Computed properties of Fe3Cu (Cmcm)

This crystal was built from Fe (P63/mmc) by replacing 25% of the Fe by Cu in an ordered pattern, then rearranging the Fe and Cu atoms into a pattern of space group Cmcm.

Method
PBEsol: plane-wave DFT (VASP), gave the structure
HSE06: hybrid DFT (our DFT code), at the PBEsol geometry
PET-OMat-S: machine-learned potential, relaxed for itself

Computing times, on virtual CPUs of a shared Intel Xeon server
Method | k-points | One run
PBEsol (VASP) | 9×8×8 | not given
r2SCAN+rVV10 (our DFT code) | 9×8×8 | 78 s on 6 CPUs
HSE06 (our DFT code) | 7×7×7 | 2.8 min on 12 CPUs
PET-OMat-S | n/a | under 1 s on 1 CPU
PBEsol+DMFT (w2dynamics) | 8×8×8 | not given
One run is the wall time to compute the 8-atom cell from scratch, at fixed geometry with those k-points, plus any analysis of its bands, orbitals and charges, which differs between methods. DMFT's k-points and times are for primitive cells, which can have fewer atoms, and one run covers its bands and all the iterations of its loop.

The anisotropy is the energy with the spins across an axis, as a mean over such directions, less that with them along it. Here that axis is the orthorhombic axis of 4.03 Å. It is the spin-orbit part alone, with no dipolar or shape energy, for a perfectly ordered crystal at 0 K, from the magnetic force theorem on a finer k-mesh than the one listed (in the first method, 16×14×14). In tests on 17 metals, PBEsol gave the measured sign for 16, but came within a factor of two for only 10. HSE06 tends to make a metal's bands too wide and its moments too large, so a GGA is often nearer to measurement. The spins were started parallel, and another order may lie lower.

Structure
Orthorhombic, Cmcm (No. 63), with a = 5.490 Å, b = 8.117 Å, c = 4.035 Å
Fe 4c (0, 0.129, 1/4), 8g (0.253, 0.381, 1/4)
Cu 4c (0, 0.632, 1/4)

Properties
Property | Method and value
Formation energy (eV/atom) | PBEsol gives 0.156, PET-OMat-S gives 0.138
Spin moment per atom (μB) | PBEsol gives 1.83, HSE06 gives 2.12
Volume per atom (Å³) | PBEsol gives 11.24, PET-OMat-S gives 11.71
Magnetocrystalline anisotropy (positive for an easy axis), in meV/atom | PBEsol gives −0.007

It has no band gap in PBEsol, and the states at the Fermi level are mainly Fe d. It has none in HSE06 either. LDA in our DFT code has no result, as it relaxes the crystal to another structure. Dynamical mean-field theory (PBEsol+DMFT in w2dynamics; U = 9.4 eV and J = 0.98 eV on Cu d; U = 6.6 eV and J = 0.82 eV on Fe d) describes the paramagnet at 600 K. Such results depend on U and J. The paramagnet is a bad metal, in which d electrons of Fe scatter too strongly to form quasiparticles, so it has no mass enhancement. It has unscreened d moments of up to 1.9 μB.

Stability
At 0 K, PBEsol in our DFT code finds no imaginary vibration at the zone centre. In PBEsol it is unstable against its elements.